Relaxed structures: AlS

In AlS, one S atom in 24 (site 1 of 4) was replaced by Br, Sb or I. All runs used one cell of 48 atoms, in which the atoms and the lattice relaxed.

AlS (P63mc), relaxed in r2SCAN+D3(BJ):
{"group": "P6_3mc", "cell": {"a": 3.558, "c": 31.71}, "sites": [["Al", "2a", 0, 0, 0.0418], ["Al", "2a", 0, 0, 0.4603], ["Al", "2b", "1/3", "2/3", 0.7101], ["Al", "2b", "1/3", "2/3", 0.7916], ["S", "2a", 0, 0, 0.1771], ["S", "2a", 0, 0, 0.3246], ["S", "2b", "1/3", "2/3", 0.0747], ["S", "2b", "1/3", "2/3", 0.9273]]}

Br substituting for S (site 1 of 4) in AlS (P63mc), 1 in 24, spin-polarized, relaxed in r2SCAN+D3(BJ):
{"group": "P31m", "cell": {"a": 6.158, "c": 31.823}, "sites": [["Al", "1a", 0, 0, 0.0419], ["Al", "1a", 0, 0, 0.4589], ["Al", "1a", 0, 0, 0.54], ["Al", "1a", 0, 0, 0.9608], ["Al", "2b", "1/3", "2/3", 0.0419], ["Al", "2b", "1/3", "2/3", 0.4592], ["Al", "2b", "1/3", "2/3", 0.5404], ["Al", "2b", "1/3", "2/3", 0.9607], ["Al", "3c", 0, 0.3333, 0.291], ["Al", "3c", 0, 0.3333, 0.2097], ["Al", "3c", 0, 0.6297, 0.7142], ["Al", "3c", 0, 0.6635, 0.7937], ["Br", "1a", 0, 0, 0.6743], ["S", "1a", 0, 0, 0.1769], ["S", "1a", 0, 0, 0.3239], ["S", "1a", 0, 0, 0.8249], ["S", "2b", "1/3", "2/3", 0.1769], ["S", "2b", "1/3", "2/3", 0.3239], ["S", "2b", "1/3", "2/3", 0.6755], ["S", "2b", "1/3", "2/3", 0.827], ["S", "3c", 0, 0.3329, 0.5733], ["S", "3c", 0, 0.3337, 0.4263], ["S", "3c", 0, 0.6665, 0.0748], ["S", "3c", 0, 0.6669, 0.9278]]}

Br substituting for S (site 1 of 4) in AlS (P63mc), 1 in 24, spin-polarized, relaxed in PBE+D3(BJ):
{"group": "P31m", "cell": {"a": 6.133, "c": 31.606}, "sites": [["Al", "1a", 0, 0, 0.0421], ["Al", "1a", 0, 0, 0.4587], ["Al", "1a", 0, 0, 0.5401], ["Al", "1a", 0, 0, 0.9607], ["Al", "2b", "1/3", "2/3", 0.042], ["Al", "2b", "1/3", "2/3", 0.4589], ["Al", "2b", "1/3", "2/3", 0.5404], ["Al", "2b", "1/3", "2/3", 0.9606], ["Al", "3c", 0, 0.3333, 0.2096], ["Al", "3c", 0, 0.3333, 0.291], ["Al", "3c", 0, 0.6287, 0.7141], ["Al", "3c", 0, 0.6632, 0.794], ["Br", "1a", 0, 0, 0.6738], ["S", "1a", 0, 0, 0.1756], ["S", "1a", 0, 0, 0.3251], ["S", "1a", 0, 0, 0.8262], ["S", "2b", "1/3", "2/3", 0.1756], ["S", "2b", "1/3", "2/3", 0.3251], ["S", "2b", "1/3", "2/3", 0.6742], ["S", "2b", "1/3", "2/3", 0.8284], ["S", "3c", 0, 0.333, 0.5745], ["S", "3c", 0, 0.3336, 0.425], ["S", "3c", 0, 0.6666, 0.0761], ["S", "3c", 0, 0.6669, 0.9266]]}

Sb substituting for S (site 1 of 4) in AlS (P63mc), 1 in 24, spin-polarized, relaxed in r2SCAN+D3(BJ):
{"group": "P31m", "cell": {"a": 6.216, "c": 31.566}, "sites": [["Al", "1a", 0, 0, 0.0422], ["Al", "1a", 0, 0, 0.4599], ["Al", "1a", 0, 0, 0.5415], ["Al", "1a", 0, 0, 0.9604], ["Al", "2b", "1/3", "2/3", 0.042], ["Al", "2b", "1/3", "2/3", 0.4603], ["Al", "2b", "1/3", "2/3", 0.5422], ["Al", "2b", "1/3", "2/3", 0.9602], ["Al", "3c", 0, 0.3337, 0.21], ["Al", "3c", 0, 0.3337, 0.2919], ["Al", "3c", 0, 0.6094, 0.7102], ["Al", "3c", 0, 0.6479, 0.7918], ["S", "1a", 0, 0, 0.1776], ["S", "1a", 0, 0, 0.3244], ["S", "1a", 0, 0, 0.817], ["S", "2b", "1/3", "2/3", 0.1774], ["S", "2b", "1/3", "2/3", 0.3246], ["S", "2b", "1/3", "2/3", 0.6723], ["S", "2b", "1/3", "2/3", 0.8277], ["S", "3c", 0, 0.3319, 0.5746], ["S", "3c", 0, 0.3339, 0.4276], ["S", "3c", 0, 0.6664, 0.0747], ["S", "3c", 0, 0.6673, 0.9277], ["Sb", "1a", 0, 0, 0.6833]]}

Sb substituting for S (site 1 of 4) in AlS (P63mc), 1 in 24, spin-polarized, relaxed in PBE+D3(BJ):
{"group": "P31m", "cell": {"a": 6.182, "c": 31.364}, "sites": [["Al", "1a", 0, 0, 0.0422], ["Al", "1a", 0, 0, 0.46], ["Al", "1a", 0, 0, 0.5418], ["Al", "1a", 0, 0, 0.9602], ["Al", "2b", "1/3", "2/3", 0.042], ["Al", "2b", "1/3", "2/3", 0.4605], ["Al", "2b", "1/3", "2/3", 0.5427], ["Al", "2b", "1/3", "2/3", 0.9599], ["Al", "3c", 0, 0.3332, 0.21], ["Al", "3c", 0, 0.3332, 0.2921], ["Al", "3c", 0, 0.5959, 0.7099], ["Al", "3c", 0, 0.6436, 0.7915], ["S", "1a", 0, 0, 0.1761], ["S", "1a", 0, 0, 0.3259], ["S", "1a", 0, 0, 0.816], ["S", "2b", "1/3", "2/3", 0.1762], ["S", "2b", "1/3", "2/3", 0.3259], ["S", "2b", "1/3", "2/3", 0.6693], ["S", "2b", "1/3", "2/3", 0.8291], ["S", "3c", 0, 0.3313, 0.5762], ["S", "3c", 0, 0.3341, 0.4266], ["S", "3c", 0, 0.6664, 0.0759], ["S", "3c", 0, 0.6674, 0.9262], ["Sb", "1a", 0, 0, 0.6867]]}

I substituting for S (site 1 of 4) in AlS (P63mc), 1 in 24, spin-polarized, relaxed in r2SCAN+D3(BJ):
{"group": "P31m", "cell": {"a": 6.176, "c": 32.0}, "sites": [["Al", "1a", 0, 0, 0.0427], ["Al", "1a", 0, 0, 0.4568], ["Al", "1a", 0, 0, 0.5375], ["Al", "1a", 0, 0, 0.962], ["Al", "2b", "1/3", "2/3", 0.0426], ["Al", "2b", "1/3", "2/3", 0.4569], ["Al", "2b", "1/3", "2/3", 0.5376], ["Al", "2b", "1/3", "2/3", 0.9619], ["Al", "3c", 0, 0.3332, 0.2901], ["Al", "3c", 0, 0.3332, 0.2093], ["Al", "3c", 0, 0.6231, 0.7172], ["Al", "3c", 0, 0.6621, 0.7962], ["I", "1a", 0, 0, 0.6706], ["S", "1a", 0, 0, 0.1768], ["S", "1a", 0, 0, 0.3227], ["S", "1a", 0, 0, 0.8265], ["S", "2b", "1/3", "2/3", 0.1768], ["S", "2b", "1/3", "2/3", 0.3227], ["S", "2b", "1/3", "2/3", 0.6786], ["S", "2b", "1/3", "2/3", 0.8294], ["S", "3c", 0, 0.3334, 0.4244], ["S", "3c", 0, 0.3337, 0.5703], ["S", "3c", 0, 0.6665, 0.0752], ["S", "3c", 0, 0.6669, 0.9294]]}

I substituting for S (site 1 of 4) in AlS (P63mc), 1 in 24, spin-polarized, relaxed in PBE+D3(BJ):
{"group": "P31m", "cell": {"a": 6.151, "c": 31.75}, "sites": [["Al", "1a", 0, 0, 0.0429], ["Al", "1a", 0, 0, 0.4568], ["Al", "1a", 0, 0, 0.5378], ["Al", "1a", 0, 0, 0.9619], ["Al", "2b", "1/3", "2/3", 0.0428], ["Al", "2b", "1/3", "2/3", 0.4569], ["Al", "2b", "1/3", "2/3", 0.5379], ["Al", "2b", "1/3", "2/3", 0.9617], ["Al", "3c", 0, 0.3333, 0.2902], ["Al", "3c", 0, 0.3333, 0.2091], ["Al", "3c", 0, 0.6213, 0.7168], ["Al", "3c", 0, 0.6616, 0.7962], ["I", "1a", 0, 0, 0.6701], ["S", "1a", 0, 0, 0.1754], ["S", "1a", 0, 0, 0.324], ["S", "1a", 0, 0, 0.8274], ["S", "2b", "1/3", "2/3", 0.1755], ["S", "2b", "1/3", "2/3", 0.3239], ["S", "2b", "1/3", "2/3", 0.6769], ["S", "2b", "1/3", "2/3", 0.8306], ["S", "3c", 0, 0.3334, 0.4233], ["S", "3c", 0, 0.3338, 0.5719], ["S", "3c", 0, 0.6665, 0.0766], ["S", "3c", 0, 0.667, 0.9281]]}
